Relaxed structures: LiNi2Si

In LiNi2Si, every Li atom was replaced by Cu or Au. Each began in the structure of LiNi2Si, and the atoms and the lattice relaxed within its symmetry.

LiNi2Si (Fm-3m), relaxed in r2SCAN (VASP):
{"group": "Fm-3m", "cell": {"a": 5.493}, "sites": [["Li", "4b", 0, 0, 0.5], ["Ni", "8c", 0.25, 0.25, 0.25], ["Si", "4a", 0, 0, 0]]}

CuNi2Si (Fm-3m), unstable to distortion according to a learned potential, relaxed in PBEsol (VASP):
{"group": "Fm-3m", "cell": {"a": 5.554}, "sites": [["Cu", "4b", 0, 0, 0.5], ["Ni", "8c", 0.25, 0.25, 0.25], ["Si", "4a", 0, 0, 0]]}

AuNi2Si (Fm-3m), unstable to distortion according to a learned potential, relaxed in PBEsol (VASP):
{"group": "Fm-3m", "cell": {"a": 5.832}, "sites": [["Au", "4b", 0, 0, 0.5], ["Ni", "8c", 0.25, 0.25, 0.25], ["Si", "4a", 0, 0, 0]]}

CuNi2Si (Fm-3m), held on the lattice of LiNi2Si, spin-polarized, relaxed in r2SCAN (VASP):
{"group": "Fm-3m", "cell": {"a": 5.493}, "sites": [["Cu", "4b", 0, 0, 0.5], ["Ni", "8c", 0.25, 0.25, 0.25], ["Si", "4a", 0, 0, 0]]}

CuNi2Si (Fm-3m), held on the lattice of LiNi2Si, spin-polarized, relaxed in PBEsol (VASP):
{"group": "Fm-3m", "cell": {"a": 5.481}, "sites": [["Cu", "4b", 0, 0, 0.5], ["Ni", "8c", 0.25, 0.25, 0.25], ["Si", "4a", 0, 0, 0]]}
